Relaxed structures: NbRhCu4

In NbRhCu4, one Rh atom in 4 was replaced by Fe or Ir. All runs used one cell of 24 atoms, in which the atoms and the lattice relaxed.

NbRhCu4 (F-43m), relaxed in OFR2 (VASP):
{"group": "F-43m", "cell": {"a": 6.696}, "sites": [["Cu", "16e", 0.1246, 0.1246, 0.3754], ["Nb", "4a", 0, 0, 0], ["Rh", "4d", 0.25, 0.25, 0.75]]}

Fe substituting for Rh in NbRhCu4 (F-43m), 1 in 4, spin-polarized, relaxed in r2SCAN (VASP):
{"group": "P-43m", "cell": {"a": 6.729}, "sites": [["Cu", "4e", 0.3745, 0.3745, 0.6255], ["Cu", "12i", 0.1247, 0.1247, 0.6267], ["Fe", "1a", 0, 0, 0], ["Nb", "4e", 0.2514, 0.2514, 0.2514], ["Rh", "3c", 0, 0.5, 0.5]]}

Fe substituting for Rh in NbRhCu4 (F-43m), 1 in 4, spin-polarized, relaxed in PBEsol (VASP):
{"group": "P-43m", "cell": {"a": 6.686}, "sites": [["Cu", "4e", 0.3745, 0.3745, 0.6255], ["Cu", "12i", 0.1246, 0.1246, 0.6269], ["Fe", "1a", 0, 0, 0], ["Nb", "4e", 0.2498, 0.2498, 0.2498], ["Rh", "3c", 0, 0.5, 0.5]]}

Fe substituting for Rh in NbRhCu4 (F-43m), 1 in 4, spin-polarized, relaxed in OFR2 (VASP):
{"group": "P-43m", "cell": {"a": 6.69}, "sites": [["Cu", "4e", 0.3745, 0.3745, 0.6255], ["Cu", "12i", 0.1246, 0.1246, 0.6269], ["Fe", "1a", 0, 0, 0], ["Nb", "4e", 0.2503, 0.2503, 0.2503], ["Rh", "3c", 0, 0.5, 0.5]]}

Ir substituting for Rh in NbRhCu4 (F-43m), 1 in 4, relaxed in r2SCAN (VASP):
{"group": "P-43m", "cell": {"a": 6.726}, "sites": [["Cu", "4e", 0.3747, 0.3747, 0.6253], ["Cu", "12i", 0.1257, 0.1257, 0.6249], ["Ir", "1a", 0, 0, 0], ["Nb", "4e", 0.2487, 0.2487, 0.2487], ["Rh", "3c", 0, 0.5, 0.5]]}

Ir substituting for Rh in NbRhCu4 (F-43m), 1 in 4, relaxed in PBEsol (VASP):
{"group": "P-43m", "cell": {"a": 6.694}, "sites": [["Cu", "4e", 0.3747, 0.3747, 0.6253], ["Cu", "12i", 0.1256, 0.1256, 0.6249], ["Ir", "1a", 0, 0, 0], ["Nb", "4e", 0.2489, 0.2489, 0.2489], ["Rh", "3c", 0, 0.5, 0.5]]}

Ir substituting for Rh in NbRhCu4 (F-43m), 1 in 4, relaxed in OFR2 (VASP):
{"group": "P-43m", "cell": {"a": 6.695}, "sites": [["Cu", "4e", 0.3747, 0.3747, 0.6253], ["Cu", "12i", 0.1257, 0.1257, 0.6248], ["Ir", "1a", 0, 0, 0], ["Nb", "4e", 0.2488, 0.2488, 0.2488], ["Rh", "3c", 0, 0.5, 0.5]]}
